Computed properties of YScIn2N4 (Imma)

YScIn2N4 was derived from YScIn2N4 (Cmmm; itself made from ScN by substitution) by rearranging the Sc and In atoms into a pattern of space group Imma.

The geometry is from PBEsol (GPAW, 850 eV cutoff) under symmetry constraints. Single-point runs followed with SCAN (VASP). Values from the machine-learned potential MACE-MPA-0 follow a separate relaxation.

Computing times, on virtual CPUs of a shared server
Method | k-points | One run
PBEsol (GPAW) | 7×7×7 | 11 min on 8 CPUs
SCAN (VASP) | 7×7×7 | not given
MACE-MPA-0 | n/a | under 1 s on 1 CPU
One run is the wall time to compute the 16-atom cell from scratch, at fixed geometry with those k-points, plus any analysis of its bands, orbitals and charges, which differs between methods.

data_YScIn2N4
_symmetry_space_group_name_H-M 'Imma'
_symmetry_Int_Tables_number 74
_cell_length_a 6.648
_cell_length_b 9.284
_cell_length_c 6.547
_cell_angle_alpha 90
_cell_angle_beta 90
_cell_angle_gamma 90
loop_
_atom_site_label
_atom_site_fract_x
_atom_site_fract_y
_atom_site_fract_z
N1 0 0.25 0.0046
N2 0 0.25 0.5088
N3 0.25 0.0016 0.75
In1 0.25 0.25 0.75
Y1 0.25 0.25 0.25
Sc1 0 0 0
In2 0 0 0.5

Y has 6 N at 2.31 to 2.37 Å; Sc has 6 N at 2.32 to 2.33 Å; In has 6 N at 2.29 to 2.35 Å.

Property | Method and value
Band gap (eV) | PBEsol gives 0.21, SCAN gives 0.59
Formation energy (eV/atom) | PBEsol gives −0.857, MACE-MPA-0 gives −0.754
Volume per atom (Å³) | PBEsol gives 12.63, MACE-MPA-0 gives 13.05
Bulk modulus (GPa) | MACE-MPA-0 gives 159

At 0 K, MACE-MPA-0 finds it unstable, with imaginary vibration at the zone centre (down to 63i cm⁻¹). In PBEsol another ordering, of space group P2/m, lies 20 meV/atom lower.